Trigonal VHfS3Te from first principles

This crystal was derived from VSnS3Te (P3m1; itself made from SnS2 by substitution) by replacing Sn by Hf.

rev-vdW-DF2: plane-wave DFT (VASP), gave the structure

Computing times, on virtual CPUs of a shared Intel Xeon server
Method | k-points | One run
rev-vdW-DF2 (VASP) | 13×13×3 | 3.1 min on 4 CPUs
r2SCAN+rVV10 (VASP) | 13×13×3 | 21 min on 4 CPUs
HSEsol (VASP) | 7×7×2 | 20 min on 16 CPUs
One run is the wall time to compute the 6-atom cell from scratch, at fixed geometry with those k-points, plus any analysis of its bands, orbitals and charges, which differs between methods.

The formation energy's elemental references include the S8 molecule. The density of states is a broadened average over interpolated bands, and can be 20% or more from the value at the Fermi level itself. The spins were started parallel, and another order may lie lower.

The crystal is trigonal, P3m1 (No. 156), with a = 3.539 Å, c = 12.133 Å. Its sites are S 1c (2/3, 1/3, 0.7492), 1b (1/3, 2/3, 0.2382), 1a (0, 0, 0.9925); V 1b (1/3, 2/3, 0.6541); Hf 1c (2/3, 1/3, 0.1150); Te 1a (0, 0, 0.5009).

Method | Formation energy (eV/atom) | Spin moment per atom (μB) | Volume per atom (Å³) | Density of states at E_F (states/eV per atom)
rev-vdW-DF2 | −1.184 | 0.18 | 21.94 | 0.44

It has no band gap in rev-vdW-DF2, and the states at the Fermi level are mainly V d.